Relaxed structures: Zr4WC5

In Zr4WC5, one Zr atom in 16 (site 1 of 2) was replaced by Ti, Hf or Ta. All runs used one cell of 40 atoms, in which the atoms and the lattice relaxed.

Ti substituting for Zr (site 1 of 2) in Zr4WC5 (R-3m), 1 in 16, relaxed in PBE:
{"group": "R3m", "cell": {"a": 6.54, "c": 39.936}, "sites": [["C", "3a", 0, 0, 0.0002], ["C", "3a", 0, 0, 0.1979], ["C", "3a", 0, 0, 0.4021], ["C", "3a", 0, 0, 0.5983], ["C", "3a", 0, 0, 0.8053], ["C", "9b", 0.001, 0.5005, 0.598], ["C", "9b", 0.0056, 0.5028, 0.1952], ["C", "9b", 0.0118, 0.5059, 0.8022], ["C", "9b", 0.1672, 0.3344, 0.3338], ["C", "9b", 0.1704, 0.3407, 0.7362], ["Ti", "3a", 0, 0, 0.1001], ["W", "3a", 0, 0, 0.5012], ["W", "9b", 0.1798, 0.3596, 0.8321], ["Zr", "3a", 0, 0, 0.2996], ["Zr", "3a", 0, 0, 0.7016], ["Zr", "3a", 0, 0, 0.896], ["Zr", "9b", 0.0001, 0.5, 0.7014], ["Zr", "9b", 0.0004, 0.5002, 0.1032], ["Zr", "9b", 0.0012, 0.5006, 0.8978], ["Zr", "9b", 0.1669, 0.3337, 0.6327]]}

Hf substituting for Zr (site 1 of 2) in Zr4WC5 (R-3m), 1 in 16, relaxed in PBE:
{"group": "R3m", "cell": {"a": 6.551, "c": 40.091}, "sites": [["C", "3a", 0, 0, 0], ["C", "3a", 0, 0, 0.1951], ["C", "3a", 0, 0, 0.4018], ["C", "3a", 0, 0, 0.5981], ["C", "3a", 0, 0, 0.8027], ["C", "9b", 0.0003, 0.5002, 0.9999], ["C", "9b", 0.0009, 0.5004, 0.5979], ["C", "9b", 0.167, 0.334, 0.7352], ["C", "9b", 0.1681, 0.3362, 0.1377], ["C", "9b", 0.169, 0.338, 0.5301], ["Hf", "3a", 0, 0, 0.8986], ["W", "3a", 0, 0, 0.4993], ["W", "9b", 0.0153, 0.5076, 0.5003], ["Zr", "3a", 0, 0, 0.1032], ["Zr", "3a", 0, 0, 0.299], ["Zr", "3a", 0, 0, 0.7007], ["Zr", "9b", 0, 0.5, 0.8973], ["Zr", "9b", 0.0003, 0.5001, 0.7008], ["Zr", "9b", 0.0005, 0.5002, 0.2992], ["Zr", "9b", 0.1669, 0.3338, 0.4355]]}

Ta substituting for Zr (site 1 of 2) in Zr4WC5 (R-3m), 1 in 16, relaxed in PBE:
{"group": "R3m", "cell": {"a": 6.546, "c": 39.973}, "sites": [["C", "3a", 0, 0, 0.0001], ["C", "3a", 0, 0, 0.1984], ["C", "3a", 0, 0, 0.4019], ["C", "3a", 0, 0, 0.5983], ["C", "3a", 0, 0, 0.8054], ["C", "9b", 0.0012, 0.5006, 0.5981], ["C", "9b", 0.0051, 0.5026, 0.1951], ["C", "9b", 0.0099, 0.5049, 0.8023], ["C", "9b", 0.1673, 0.3345, 0.3338], ["C", "9b", 0.1708, 0.3415, 0.7363], ["Ta", "3a", 0, 0, 0.1001], ["W", "3a", 0, 0, 0.5012], ["W", "9b", 0.1807, 0.3615, 0.8324], ["Zr", "3a", 0, 0, 0.2994], ["Zr", "3a", 0, 0, 0.7015], ["Zr", "3a", 0, 0, 0.896], ["Zr", "9b", 0.001, 0.5005, 0.1034], ["Zr", "9b", 0.0015, 0.5007, 0.8978], ["Zr", "9b", 0.1669, 0.3337, 0.6326], ["Zr", "9b", 0.1673, 0.3345, 0.0342]]}
